Relaxed structures: Al4TeSeS2

Hydrostatic pressure was applied to Al4TeSeS2. The atoms and the lattice relaxed at each pressure.

Al4TeSeS2 (P3m1), relaxed in PBEsol+D3(BJ)+SOC (our DFT code):
{"group": "P3m1", "cell": {"a": 3.671, "c": 15.806}, "sites": [["Al", "1a", 0, 0, 0.0689], ["Al", "1a", 0, 0, 0.9075], ["Al", "1c", "2/3", "1/3", 0.4203], ["Al", "1c", "2/3", "1/3", 0.5821], ["S", "1a", 0, 0, 0.3567], ["S", "1b", "1/3", "2/3", 0.8447], ["Se", "1a", 0, 0, 0.6571], ["Te", "1b", "1/3", "2/3", 0.1626]]}

Al4TeSeS2 (P3m1), at 1.5 GPa, relaxed in r2SCAN+D3(BJ) (our DFT code):
{"group": "P3m1", "cell": {"a": 3.708, "c": 15.869}, "sites": [["Al", "1a", 0, 0, 0.0684], ["Al", "1a", 0, 0, 0.9076], ["Al", "1c", "2/3", "1/3", 0.4212], ["Al", "1c", "2/3", "1/3", 0.5823], ["S", "1a", 0, 0, 0.3606], ["S", "1b", "1/3", "2/3", 0.8472], ["Se", "1a", 0, 0, 0.6544], ["Te", "1b", "1/3", "2/3", 0.1583]]}

Al4TeSeS2 (P3m1), at 1.5 GPa, relaxed in rVV10 (VASP):
{"group": "P3m1", "cell": {"a": 3.769, "c": 15.848}, "sites": [["Al", "1a", 0, 0, 0.0686], ["Al", "1a", 0, 0, 0.9068], ["Al", "1c", "2/3", "1/3", 0.4206], ["Al", "1c", "2/3", "1/3", 0.5827], ["S", "1a", 0, 0, 0.3593], ["S", "1b", "1/3", "2/3", 0.8457], ["Se", "1a", 0, 0, 0.6563], ["Te", "1b", "1/3", "2/3", 0.16]]}

Al4TeSeS2 (P3m1), at 3 GPa, relaxed in r2SCAN+D3(BJ) (our DFT code):
{"group": "P3m1", "cell": {"a": 3.681, "c": 15.584}, "sites": [["Al", "1a", 0, 0, 0.0692], ["Al", "1a", 0, 0, 0.9065], ["Al", "1c", "2/3", "1/3", 0.4201], ["Al", "1c", "2/3", "1/3", 0.5833], ["S", "1a", 0, 0, 0.3581], ["S", "1b", "1/3", "2/3", 0.8448], ["Se", "1a", 0, 0, 0.6569], ["Te", "1b", "1/3", "2/3", 0.1611]]}

Al4TeSeS2 (P3m1), at 3 GPa, relaxed in rVV10 (VASP):
{"group": "P3m1", "cell": {"a": 3.738, "c": 15.589}, "sites": [["Al", "1a", 0, 0, 0.0692], ["Al", "1a", 0, 0, 0.9059], ["Al", "1c", "2/3", "1/3", 0.4197], ["Al", "1c", "2/3", "1/3", 0.5835], ["S", "1a", 0, 0, 0.3571], ["S", "1b", "1/3", "2/3", 0.8436], ["Se", "1a", 0, 0, 0.6585], ["Te", "1b", "1/3", "2/3", 0.1625]]}

Al4TeSeS2 (P3m1), at 6 GPa, relaxed in r2SCAN+D3(BJ) (our DFT code):
{"group": "P3m1", "cell": {"a": 3.633, "c": 15.218}, "sites": [["Al", "1a", 0, 0, 0.0701], ["Al", "1a", 0, 0, 0.9052], ["Al", "1c", "2/3", "1/3", 0.4189], ["Al", "1c", "2/3", "1/3", 0.5843], ["S", "1a", 0, 0, 0.355], ["S", "1b", "1/3", "2/3", 0.8416], ["Se", "1a", 0, 0, 0.6601], ["Te", "1b", "1/3", "2/3", 0.1647]]}

Al4TeSeS2 (P3m1), at 6 GPa, relaxed in rVV10 (VASP):
{"group": "P3m1", "cell": {"a": 3.684, "c": 15.246}, "sites": [["Al", "1a", 0, 0, 0.0698], ["Al", "1a", 0, 0, 0.9048], ["Al", "1c", "2/3", "1/3", 0.4188], ["Al", "1c", "2/3", "1/3", 0.5843], ["S", "1a", 0, 0, 0.3543], ["S", "1b", "1/3", "2/3", 0.8407], ["Se", "1a", 0, 0, 0.6614], ["Te", "1b", "1/3", "2/3", 0.1658]]}

Al4TeSeS2 (P3m1), at 6 GPa, relaxed in PBEsol+D3(BJ)+SOC (our DFT code):
{"group": "P3m1", "cell": {"a": 3.561, "c": 15.025}, "sites": [["Al", "1a", 0, 0, 0.0705], ["Al", "1a", 0, 0, 0.9046], ["Al", "1c", "2/3", "1/3", 0.4182], ["Al", "1c", "2/3", "1/3", 0.5846], ["S", "1a", 0, 0, 0.3496], ["S", "1b", "1/3", "2/3", 0.837], ["Se", "1a", 0, 0, 0.6648], ["Te", "1b", "1/3", "2/3", 0.1705]]}

Al4TeSeS2 (P3m1), at 6 GPa, relaxed in LDA (CP2K):
{"group": "P3m1", "cell": {"a": 3.582, "c": 15.061}, "sites": [["Al", "1a", 0, 0, 0.0699], ["Al", "1a", 0, 0, 0.9049], ["Al", "1c", "2/3", "1/3", 0.4192], ["Al", "1c", "2/3", "1/3", 0.5846], ["S", "1a", 0, 0, 0.3521], ["S", "1b", "1/3", "2/3", 0.8387], ["Se", "1a", 0, 0, 0.663], ["Te", "1b", "1/3", "2/3", 0.1675]]}
